Relaxed structures: Fe4Co4PtNi

Films of Fe4Co4PtNi with (010) faces were cut to different thicknesses. Each has the bulk's composition, and bare surfaces. Indices refer to the conventional cell of the ordered crystal (Amm2). The in-plane lattice was held at the bulk's, and all atoms relaxed.

The (010) surface of Fe4Co4PtNi (Amm2), 3.6 Å film, spin-polarized, relaxed in PBEsol:
20
Lattice="17.8744 0 0 0 3.5192 0 0 0 14.7909" pbc="T T F"
Pt 12.489 0 6.303
Fe 16.171 0 6.386
Ni 0.016 1.76 6.526
Co 14.372 1.76 6.498
Fe 1.809 0 6.611
Fe 8.822 0 6.555
Co 10.609 1.76 6.59
Fe 5.389 0 6.681
Co 3.603 1.76 6.724
Co 7.154 1.76 6.728
Fe 14.326 0 8.11
Co 12.54 1.76 8.067
Co 16.092 1.76 8.063
Fe 10.746 0 8.18
Fe 17.759 0 8.236
Co 1.672 1.76 8.201
Co 5.435 1.76 8.293
Ni 8.954 1.76 8.265
Fe 7.234 0 8.405
Pt 3.552 0 8.488

The (010) surface of Fe4Co4PtNi (Amm2), 5.4 Å film, spin-polarized, relaxed in PBEsol:
30
Lattice="17.8744 0 0 0 3.5192 0 0 0 16.5818" pbc="T T F"
Pt 12.459 0 6.422
Fe 5.498 0 6.536
Fe 8.896 0 6.473
Co 3.631 1.76 6.477
Co 7.172 1.76 6.537
Fe 1.758 0 6.572
Fe 16.081 0 6.579
Co 10.57 1.76 6.581
Co 14.372 1.76 6.612
Ni 17.871 1.76 6.625
Pt 3.633 0 8.291
Fe 7.223 0 8.291
Fe 10.686 0 8.291
Fe 14.22 0 8.291
Fe 17.861 0 8.291
Co 1.803 1.76 8.291
Co 5.451 1.76 8.291
Ni 8.904 1.76 8.291
Co 12.472 1.76 8.291
Co 16.057 1.76 8.291
Fe 1.758 0 10.01
Fe 5.498 0 10.046
Fe 16.081 0 10.003
Co 7.172 1.76 10.044
Co 10.57 1.76 10
Co 14.372 1.76 9.97
Ni 17.871 1.76 9.957
Fe 8.896 0 10.109
Co 3.631 1.76 10.105
Pt 12.459 0 10.16

The (010) surface of Fe4Co4PtNi (Amm2), 7.2 Å film, spin-polarized, relaxed in PBEsol:
40
Lattice="17.8744 0 0 0 3.5192 0 0 0 18.3728" pbc="T T F"
Pt 12.377 0 6.404
Fe 1.807 0 6.513
Fe 16.095 0 6.465
Ni 0.025 1.76 6.503
Co 3.762 1.76 6.493
Co 14.314 1.76 6.537
Fe 5.561 0 6.625
Fe 8.826 0 6.609
Co 7.203 1.76 6.712
Co 10.478 1.76 6.671
Co 16.085 1.76 8.143
Fe 14.25 0 8.166
Fe 17.87 0 8.165
Co 1.781 1.76 8.196
Co 12.468 1.76 8.219
Pt 3.622 0 8.281
Fe 10.67 0 8.356
Co 5.449 1.76 8.429
Fe 7.192 0 8.492
Ni 8.911 1.76 8.474
Fe 16.129 0 9.881
Co 14.386 1.76 9.943
Ni 17.848 1.76 9.899
Fe 1.733 0 10.017
Pt 12.559 0 10.092
Fe 5.313 0 10.207
Fe 8.933 0 10.207
Co 3.53 1.76 10.154
Co 7.147 1.76 10.229
Co 10.719 1.76 10.177
Fe 14.499 0 11.747
Co 1.541 1.76 11.701
Co 16.14 1.76 11.661
Fe 17.763 0 11.763
Co 5.377 1.76 11.836
Fe 7.158 0 11.908
Fe 10.744 0 11.86
Ni 8.962 1.76 11.87
Co 12.699 1.76 11.879
Pt 3.439 0 11.969
